Relaxed structures: HAlO2

Films of HAlO2 with (010) faces were cut to different thicknesses. Each has the bulk's composition, and bare surfaces. The in-plane lattice was held at the bulk's, and all atoms relaxed.

The (010) surface of HAlO2 (Pnma), 4.3 Å film, relaxed in PBEsol (VASP):
24
Lattice="4.3612 0 0 0 9.4109 0 0 0 15.8472" pbc="T T F"
O 0.952 4.542 5.416
O 1.229 9.247 5.416
H 1.8 0.616 5.605
H 0.38 5.322 5.605
O 2.613 2.087 6.48
Al 1.572 3.46 6.536
O 3.929 6.793 6.48
Al 0.608 8.166 6.536
Al 3.515 1.722 7.924
O 0.422 3.047 7.924
H 3.519 4.124 7.924
O 2.593 4.585 7.924
Al 3.027 6.428 7.924
O 1.759 7.752 7.924
H 3.023 8.829 7.924
O 3.949 9.29 7.924
Al 1.572 3.46 9.311
Al 0.608 8.166 9.311
O 2.613 2.087 9.367
O 3.929 6.793 9.367
H 1.8 0.616 10.243
H 0.38 5.322 10.243
O 0.952 4.542 10.431
O 1.229 9.247 10.431

The (010) surface of HAlO2 (Pnma), 5.7 Å film, relaxed in PBEsol (VASP):
32
Lattice="4.3612 0 0 0 9.4109 0 0 0 17.2709" pbc="T T F"
H 1.627 0.938 6.196
H 0.554 5.643 6.196
O 2.795 2.102 6.326
O 3.746 6.807 6.326
O 0.752 0.448 6.392
O 1.428 5.154 6.392
Al 1.936 3.503 6.863
Al 0.245 8.208 6.863
Al 3.916 1.439 7.538
Al 2.625 6.145 7.538
O 3.143 4.38 7.873
O 3.398 9.086 7.873
O 0.738 2.822 8.007
H 4.043 3.892 7.989
O 1.443 7.528 8.007
H 2.499 8.598 7.989
H 1.862 0.813 9.281
O 2.919 1.883 9.263
H 0.318 5.519 9.281
O 3.623 6.588 9.263
O 0.963 0.325 9.398
O 1.218 5.031 9.398
Al 1.736 3.266 9.733
Al 0.445 7.972 9.733
Al 4.116 1.203 10.408
Al 2.425 5.908 10.408
O 0.615 2.604 10.944
O 2.933 4.257 10.879
O 1.566 7.309 10.944
O 3.609 8.963 10.879
H 3.808 3.768 11.075
H 2.734 8.473 11.075

The (010) surface of HAlO2 (Pnma), 7.1 Å film, relaxed in PBEsol (VASP):
40
Lattice="4.3612 0 0 0 9.4109 0 0 0 18.6945" pbc="T T F"
H 1.647 0.81 6.244
H 0.533 5.515 6.244
O 0.744 0.365 6.397
O 1.437 5.071 6.397
O 2.891 1.958 6.453
O 3.651 6.664 6.453
Al 1.999 3.41 6.731
Al 0.182 8.116 6.731
Al 4.016 1.351 7.799
Al 2.526 6.056 7.799
O 0.789 2.873 7.941
O 1.391 7.578 7.941
H 4.069 3.78 7.963
O 3.104 4.224 7.956
H 2.473 8.485 7.963
O 3.438 8.93 7.956
O 0.804 0.533 9.347
H 1.753 0.926 9.347
O 3 1.885 9.347
Al 1.948 3.413 9.347
O 1.377 5.239 9.347
H 0.428 5.631 9.347
O 3.542 6.591 9.347
Al 0.232 8.118 9.347
H 4.069 3.78 10.731
O 3.104 4.224 10.739
H 2.473 8.485 10.731
O 3.438 8.93 10.739
O 0.789 2.873 10.754
O 1.391 7.578 10.754
Al 4.016 1.351 10.895
Al 2.526 6.056 10.895
Al 1.999 3.41 11.964
Al 0.182 8.116 11.964
O 2.891 1.958 12.241
O 3.651 6.664 12.241
O 0.744 0.365 12.298
O 1.437 5.071 12.298
H 1.647 0.81 12.45
H 0.533 5.515 12.45
